Relaxed structures: Ag3Cu4

The amount of Li in Ag3Cu4 was varied, by putting it in place of one Cu atom (site 1 of 2) in cells of 28, 14 and 7 atoms. In each cell the atoms and the lattice relaxed.

Ag3Cu4 (R3), relaxed in HSE12s:
{"group": "R3", "cell": {"a": 7.28, "c": 6.751}, "sites": [["Ag", "9b", 0.0592, 0.2462, 0.6463], ["Cu", "3a", 0, 0, 0.9942], ["Cu", "9b", 0.148, 0.711, 0.9757]]}

Ag3Cu4 (R3), relaxed in HSE06:
{"group": "R3", "cell": {"a": 7.252, "c": 6.721}, "sites": [["Ag", "9b", 0.0597, 0.2464, 0.6462], ["Cu", "3a", 0, 0, 0.9953], ["Cu", "9b", 0.1482, 0.7108, 0.9754]]}

Li substituting for Cu (site 1 of 2) in Ag3Cu4 (R3), 6.25% Li, relaxed in r2SCAN:
{"group": "R3", "cell": {"a": 7.158, "c": 26.68}, "sites": [["Ag", "9b", 0.1444, 0.4201, 0.0055], ["Ag", "9b", 0.1461, 0.418, 0.5055], ["Ag", "9b", 0.1472, 0.4176, 0.755], ["Ag", "9b", 0.1486, 0.4189, 0.2551], ["Cu", "3a", 0, 0, 0.0002], ["Cu", "3a", 0, 0, 0.2502], ["Cu", "3a", 0, 0, 0.5011], ["Cu", "9b", 0.0371, 0.8147, 0.4236], ["Cu", "9b", 0.0422, 0.8143, 0.1726], ["Cu", "9b", 0.0453, 0.8136, 0.6718], ["Cu", "9b", 0.0456, 0.8174, 0.9228], ["Li", "3a", 0, 0, 0.7526]]}

Li substituting for Cu (site 1 of 2) in Ag3Cu4 (R3), 6.25% Li, relaxed in PBEsol:
{"group": "R3", "cell": {"a": 7.104, "c": 26.468}, "sites": [["Ag", "9b", 0.0566, 0.246, 0.6612], ["Ag", "9b", 0.0604, 0.248, 0.1612], ["Ag", "9b", 0.0617, 0.2471, 0.4116], ["Ag", "9b", 0.0617, 0.2484, 0.9117], ["Cu", "3a", 0, 0, 0.4984], ["Cu", "3a", 0, 0, 0.7492], ["Cu", "3a", 0, 0, 0.9991], ["Cu", "9b", 0.1461, 0.7121, 0.995], ["Cu", "9b", 0.1473, 0.7094, 0.4941], ["Cu", "9b", 0.1476, 0.7046, 0.2433], ["Cu", "9b", 0.15, 0.7125, 0.744], ["Li", "3a", 0, 0, 0.2472]]}

Li substituting for Cu (site 1 of 2) in Ag3Cu4 (R3), 6.25% Li, relaxed in HSE12s:
{"group": "R3", "cell": {"a": 7.288, "c": 27.028}, "sites": [["Ag", "9b", 0.0555, 0.2454, 0.6613], ["Ag", "9b", 0.0595, 0.2475, 0.1612], ["Ag", "9b", 0.0598, 0.2472, 0.9116], ["Ag", "9b", 0.0607, 0.2464, 0.4116], ["Cu", "3a", 0, 0, 0.498], ["Cu", "3a", 0, 0, 0.7486], ["Cu", "3a", 0, 0, 0.9986], ["Cu", "9b", 0.145, 0.7131, 0.9952], ["Cu", "9b", 0.1465, 0.7096, 0.4941], ["Cu", "9b", 0.1471, 0.7053, 0.2434], ["Cu", "9b", 0.1497, 0.713, 0.7441], ["Li", "3a", 0, 0, 0.2471]]}

Li substituting for Cu (site 1 of 2) in Ag3Cu4 (R3), 6.25% Li, relaxed in HSE06:
{"group": "R3", "cell": {"a": 7.253, "c": 26.962}, "sites": [["Ag", "9b", 0.056, 0.2457, 0.6612], ["Ag", "9b", 0.0599, 0.2478, 0.1612], ["Ag", "9b", 0.0606, 0.2477, 0.9116], ["Ag", "9b", 0.061, 0.2467, 0.4116], ["Cu", "3a", 0, 0, 0.4982], ["Cu", "3a", 0, 0, 0.7489], ["Cu", "3a", 0, 0, 0.9989], ["Cu", "9b", 0.1455, 0.7127, 0.9951], ["Cu", "9b", 0.1468, 0.7095, 0.4941], ["Cu", "9b", 0.1473, 0.7049, 0.2433], ["Cu", "9b", 0.1499, 0.7128, 0.7441], ["Li", "3a", 0, 0, 0.2472]]}

Li substituting for Cu (site 1 of 2) in Ag3Cu4 (R3), 12.5% Li, relaxed in r2SCAN:
{"group": "R3", "cell": {"a": 7.169, "c": 13.348}, "sites": [["Ag", "9b", 0.1432, 0.7245, 0.9883], ["Ag", "9b", 0.1482, 0.731, 0.49], ["Cu", "3a", 0, 0, 0.998], ["Cu", "9b", 0.0389, 0.223, 0.1534], ["Cu", "9b", 0.0441, 0.2323, 0.6573], ["Li", "3a", 0, 0, 0.4952]]}

Li substituting for Cu (site 1 of 2) in Ag3Cu4 (R3), 12.5% Li, relaxed in PBEsol:
{"group": "R3", "cell": {"a": 7.114, "c": 13.242}, "sites": [["Ag", "9b", 0.143, 0.7237, 0.9885], ["Ag", "9b", 0.1475, 0.7295, 0.49], ["Cu", "3a", 0, 0, 0.997], ["Cu", "9b", 0.0396, 0.2242, 0.1538], ["Cu", "9b", 0.0445, 0.2331, 0.6573], ["Li", "3a", 0, 0, 0.4945]]}

Li substituting for Cu (site 1 of 2) in Ag3Cu4 (R3), 12.5% Li, relaxed in HSE12s:
{"group": "R3", "cell": {"a": 7.305, "c": 13.511}, "sites": [["Ag", "9b", 0.1427, 0.7228, 0.9886], ["Ag", "9b", 0.147, 0.7276, 0.4897], ["Cu", "3a", 0, 0, 0.9961], ["Cu", "9b", 0.0404, 0.2254, 0.1542], ["Cu", "9b", 0.0451, 0.2351, 0.6575], ["Li", "3a", 0, 0, 0.4943]]}

Li substituting for Cu (site 1 of 2) in Ag3Cu4 (R3), 12.5% Li, relaxed in HSE06:
{"group": "R3", "cell": {"a": 7.268, "c": 13.474}, "sites": [["Ag", "9b", 0.1428, 0.7232, 0.9886], ["Ag", "9b", 0.1472, 0.7284, 0.4897], ["Cu", "3a", 0, 0, 0.9966], ["Cu", "9b", 0.04, 0.2249, 0.154], ["Cu", "9b", 0.0448, 0.2342, 0.6573], ["Li", "3a", 0, 0, 0.4945]]}

Li substituting for Cu (site 1 of 2) in Ag3Cu4 (R3), 25% Li, relaxed in r2SCAN:
{"group": "R3", "cell": {"a": 7.171, "c": 6.73}, "sites": [["Ag", "9b", 0.0611, 0.2506, 0.6446], ["Cu", "9b", 0.1465, 0.705, 0.9795], ["Li", "3a", 0, 0, 0.988]]}

Li substituting for Cu (site 1 of 2) in Ag3Cu4 (R3), 25% Li, relaxed in PBEsol:
{"group": "R3", "cell": {"a": 7.115, "c": 6.673}, "sites": [["Ag", "9b", 0.06, 0.2498, 0.6445], ["Cu", "9b", 0.146, 0.7058, 0.9799], ["Li", "3a", 0, 0, 0.9867]]}

Li substituting for Cu (site 1 of 2) in Ag3Cu4 (R3), 25% Li, relaxed in HSE12s:
{"group": "R3", "cell": {"a": 7.309, "c": 6.83}, "sites": [["Ag", "9b", 0.0579, 0.2483, 0.644], ["Cu", "9b", 0.1449, 0.7069, 0.9806], ["Li", "3a", 0, 0, 0.9863]]}

Li substituting for Cu (site 1 of 2) in Ag3Cu4 (R3), 25% Li, relaxed in HSE06:
{"group": "R3", "cell": {"a": 7.274, "c": 6.8}, "sites": [["Ag", "9b", 0.0588, 0.2489, 0.6442], ["Cu", "9b", 0.1453, 0.7063, 0.9803], ["Li", "3a", 0, 0, 0.9868]]}
